Relaxed structures: NaYO2

Films of NaYO2 with (11-20) faces were cut to different thicknesses. Each has the bulk's composition, and bare surfaces. Indices refer to the conventional cell of the ordered crystal (R-3m). On the cubic axes of the simpler crystal in which Na and Y aren't told apart, (11-20) is of the type {110}. The in-plane lattice was held at the bulk's, and all atoms relaxed.

The (11-20) surface of NaYO2 (R-3m), 3.4 Å film, relaxed in PBE (Quantum ESPRESSO):
8
Lattice="5.9155 -0.0004 0 -1.9768 5.584 0 0 0 14.711" pbc="T T F"
Y 2.958 0 6.745
O 1.184 1.362 6.681
Na -0.988 2.792 6.701
O 2.755 4.221 6.681
Na 0 0 8.01
O 3.743 1.429 8.03
Y 1.969 2.792 7.966
O 0.195 4.154 8.03

The (11-20) surface of NaYO2 (R-3m), 5.1 Å film, relaxed in PBE (Quantum ESPRESSO):
12
Lattice="5.9155 -0.0004 0 -1.9768 5.584 0 0 0 16.422" pbc="T T F"
Y 2.958 0 6.612
O 1.268 1.347 6.616
Na -0.988 2.792 6.649
O 2.67 4.237 6.616
Na 0 0 8.211
O 3.778 1.291 8.211
Y 1.969 2.792 8.211
O 0.161 4.293 8.211
Y 2.958 0 9.81
O 1.268 1.347 9.806
Na -0.988 2.792 9.773
O 2.67 4.237 9.806

The (11-20) surface of NaYO2 (R-3m), 6.8 Å film, relaxed in PBE (Quantum ESPRESSO):
16
Lattice="5.9155 -0.0004 0 -1.9768 5.584 0 0 0 18.1329" pbc="T T F"
Y 2.958 0 6.662
O 1.221 1.348 6.653
Na -0.988 2.792 6.707
O 2.718 4.236 6.653
Na 0 0 8.131
O 3.756 1.322 8.134
Y 1.969 2.792 8.065
O 0.182 4.262 8.134
O 1.171 1.47 9.999
Na -0.988 2.792 10.002
O 2.768 4.114 9.999
Y 2.958 0 10.068
Na 0 0 11.426
O 3.706 1.444 11.48
Y 1.969 2.792 11.471
O 0.233 4.14 11.48
